Triclinic Mg4CdHgS6 from first principles

Mg4CdHgS6 was built from Mg2CdSe3 (Cc) by replacing 50% of the Cd by Hg in an ordered pattern, then replacing Se by S.

HSE06: hybrid DFT (VASP), gave the structure
G0W0@r2SCAN: many-body GW (VASP), at the HSE06 geometry

Computing times, on virtual CPUs of a shared Intel Xeon server
Method | k-points | One run
HSE06 (VASP) | 2×2×2 | not given
r2SCAN (VASP) | 5×5×4 | not given
GLLB-SC (GPAW) | 5×5×4 | 2.2 min on 8 CPUs
MN15-L (VASP) | 5×5×4 | not given
B3LYP (VASP) | 2×2×2 | not given
G0W0@r2SCAN (VASP) | 2×2×2 | not given
evGW0@r2SCAN (VASP) | 2×2×2 | not given
One run is the wall time to compute the 12-atom cell from scratch, at fixed geometry with those k-points, plus any analysis of its bands, orbitals and charges, which differs between methods. Semilocal runs correct the energies, forces and stresses of HSE06 (VASP) and B3LYP (VASP) for a coarse k-mesh, and a single run's time leaves them out.

The G0W0@r2SCAN gap is rough, as its basis and k-mesh aren't fully converged. Spin-orbit coupling is left out of the properties listed below, though the crystal holds Hg. The formation energy's elemental references include the S8 molecule. The HSE06 k-mesh is coarse, which can put its gap about 0.05 eV off.

data_Mg4CdHgS6
_symmetry_space_group_name_H-M 'P1'
_symmetry_Int_Tables_number 1
_cell_length_a 7.022
_cell_length_b 7.023
_cell_length_c 7.034
_cell_angle_alpha 80.38
_cell_angle_beta 70.47
_cell_angle_gamma 60.01
loop_
_atom_site_label
_atom_site_fract_x
_atom_site_fract_y
_atom_site_fract_z
Mg1 0.0821 0.8348 0.9991
Mg2 0.9178 0.1651 0.5006
Mg3 0.246 0.5033 0.5006
Mg4 0.7499 0.4966 0.9991
S1 0.7199 0.8213 0.1171
S2 0.543 0.1765 0.6141
S3 0.8843 0.4867 0.6296
S4 0.3704 0.5156 0.1305
S5 0.027 0.1662 0.131
S6 0.1961 0.8335 0.6298
Hg1 0.4116 0.1721 0.0009
Cd1 0.5838 0.8283 0.501

Property | Method and value
Band gap (eV) | HSE06 gives 3.16, G0W0@r2SCAN gives 3.61
Formation energy (eV/atom) | HSE06 gives −1.191
Volume per atom (Å³) | HSE06 gives 23.60
Harmonic-mean electron mass (m_e) | HSE06 gives 0.257

In HSE06 the gap is direct; the valence edge is mainly S p; the conduction edge is mainly S s and Hg s. The self-consistent evGW0@r2SCAN in the program VASP gives a band gap of 3.76 eV. WC in the program GPAW disagrees on the band gap, giving 2.01 eV. PBEsol in the program VASP disagrees on the band gap, giving 2.05 eV.

At 0 K, the machine-learned potential MACE-MPA-0 finds no imaginary vibration at the zone centre.